Relaxed structures: HfTiNbN3

Hydrostatic pressure was applied to HfTiNbN3. The atoms and the lattice relaxed at each pressure.

HfTiNbN3 (I4mm), relaxed in OFR2 (VASP):
{"group": "I4mm", "cell": {"a": 3.099, "c": 13.274}, "sites": [["Hf", "2a", 0, 0, 0.9977], ["N", "2a", 0, 0, 0.1646], ["N", "2a", 0, 0, 0.4988], ["N", "2a", 0, 0, 0.8376], ["Nb", "2a", 0, 0, 0.6772], ["Ti", "2a", 0, 0, 0.3242]]}

HfTiNbN3 (I4mm), relaxed in HSE06 (our DFT code):
{"group": "I4mm", "cell": {"a": 3.098, "c": 13.273}, "sites": [["Hf", "2a", 0, 0, 0.9977], ["N", "2a", 0, 0, 0.1653], ["N", "2a", 0, 0, 0.499], ["N", "2a", 0, 0, 0.8372], ["Nb", "2a", 0, 0, 0.6777], ["Ti", "2a", 0, 0, 0.3231]]}

HfTiNbN3 (I4mm), at 1.5 GPa, relaxed in r2SCAN (our DFT code):
{"group": "I4mm", "cell": {"a": 3.104, "c": 13.34}, "sites": [["Hf", "2a", 0, 0, 0.9971], ["N", "2a", 0, 0, 0.1641], ["N", "2a", 0, 0, 0.4992], ["N", "2a", 0, 0, 0.8378], ["Nb", "2a", 0, 0, 0.6782], ["Ti", "2a", 0, 0, 0.3234]]}

HfTiNbN3 (I4mm), at 1.5 GPa, relaxed in PBEsol (our DFT code):
{"group": "I4mm", "cell": {"a": 3.092, "c": 13.149}, "sites": [["Hf", "2a", 0, 0, 0.9983], ["N", "2a", 0, 0, 0.1668], ["N", "2a", 0, 0, 0.498], ["N", "2a", 0, 0, 0.836], ["Nb", "2a", 0, 0, 0.6752], ["Ti", "2a", 0, 0, 0.3258]]}

HfTiNbN3 (I4mm), at 1.5 GPa, relaxed in OFR2 (VASP):
{"group": "I4mm", "cell": {"a": 3.094, "c": 13.245}, "sites": [["Hf", "2a", 0, 0, 0.9978], ["N", "2a", 0, 0, 0.1647], ["N", "2a", 0, 0, 0.4987], ["N", "2a", 0, 0, 0.8376], ["Nb", "2a", 0, 0, 0.677], ["Ti", "2a", 0, 0, 0.3242]]}

HfTiNbN3 (I4mm), at 1.5 GPa, relaxed in HSE06 (our DFT code):
{"group": "I4mm", "cell": {"a": 3.094, "c": 13.246}, "sites": [["Hf", "2a", 0, 0, 0.9978], ["N", "2a", 0, 0, 0.1653], ["N", "2a", 0, 0, 0.4989], ["N", "2a", 0, 0, 0.8373], ["Nb", "2a", 0, 0, 0.6776], ["Ti", "2a", 0, 0, 0.3231]]}

HfTiNbN3 (I4mm), at 3 GPa, relaxed in r2SCAN (our DFT code):
{"group": "I4mm", "cell": {"a": 3.099, "c": 13.311}, "sites": [["Hf", "2a", 0, 0, 0.9972], ["N", "2a", 0, 0, 0.1642], ["N", "2a", 0, 0, 0.4991], ["N", "2a", 0, 0, 0.8378], ["Nb", "2a", 0, 0, 0.6781], ["Ti", "2a", 0, 0, 0.3236]]}

HfTiNbN3 (I4mm), at 3 GPa, relaxed in PBEsol (our DFT code):
{"group": "I4mm", "cell": {"a": 3.087, "c": 13.122}, "sites": [["Hf", "2a", 0, 0, 0.9984], ["N", "2a", 0, 0, 0.167], ["N", "2a", 0, 0, 0.4978], ["N", "2a", 0, 0, 0.8359], ["Nb", "2a", 0, 0, 0.6749], ["Ti", "2a", 0, 0, 0.326]]}

HfTiNbN3 (I4mm), at 3 GPa, relaxed in OFR2 (VASP):
{"group": "I4mm", "cell": {"a": 3.09, "c": 13.218}, "sites": [["Hf", "2a", 0, 0, 0.9979], ["N", "2a", 0, 0, 0.1648], ["N", "2a", 0, 0, 0.4986], ["N", "2a", 0, 0, 0.8375], ["Nb", "2a", 0, 0, 0.6768], ["Ti", "2a", 0, 0, 0.3244]]}

HfTiNbN3 (I4mm), at 3 GPa, relaxed in HSE06 (our DFT code):
{"group": "I4mm", "cell": {"a": 3.089, "c": 13.219}, "sites": [["Hf", "2a", 0, 0, 0.9979], ["N", "2a", 0, 0, 0.1654], ["N", "2a", 0, 0, 0.4988], ["N", "2a", 0, 0, 0.8372], ["Nb", "2a", 0, 0, 0.6774], ["Ti", "2a", 0, 0, 0.3233]]}

HfTiNbN3 (I4mm), at 4.5 GPa, relaxed in r2SCAN (our DFT code):
{"group": "I4mm", "cell": {"a": 3.094, "c": 13.283}, "sites": [["Hf", "2a", 0, 0, 0.9973], ["N", "2a", 0, 0, 0.1643], ["N", "2a", 0, 0, 0.4991], ["N", "2a", 0, 0, 0.8377], ["Nb", "2a", 0, 0, 0.6779], ["Ti", "2a", 0, 0, 0.3237]]}

HfTiNbN3 (I4mm), at 4.5 GPa, relaxed in PBEsol (our DFT code):
{"group": "I4mm", "cell": {"a": 3.082, "c": 13.095}, "sites": [["Hf", "2a", 0, 0, 0.9984], ["N", "2a", 0, 0, 0.1671], ["N", "2a", 0, 0, 0.4977], ["N", "2a", 0, 0, 0.8358], ["Nb", "2a", 0, 0, 0.6747], ["Ti", "2a", 0, 0, 0.3263]]}

HfTiNbN3 (I4mm), at 4.5 GPa, relaxed in OFR2 (VASP):
{"group": "I4mm", "cell": {"a": 3.085, "c": 13.191}, "sites": [["Hf", "2a", 0, 0, 0.998], ["N", "2a", 0, 0, 0.1649], ["N", "2a", 0, 0, 0.4986], ["N", "2a", 0, 0, 0.8375], ["Nb", "2a", 0, 0, 0.6767], ["Ti", "2a", 0, 0, 0.3245]]}

HfTiNbN3 (I4mm), at 4.5 GPa, relaxed in HSE06 (our DFT code):
{"group": "I4mm", "cell": {"a": 3.085, "c": 13.193}, "sites": [["Hf", "2a", 0, 0, 0.998], ["N", "2a", 0, 0, 0.1655], ["N", "2a", 0, 0, 0.4987], ["N", "2a", 0, 0, 0.8372], ["Nb", "2a", 0, 0, 0.6772], ["Ti", "2a", 0, 0, 0.3235]]}
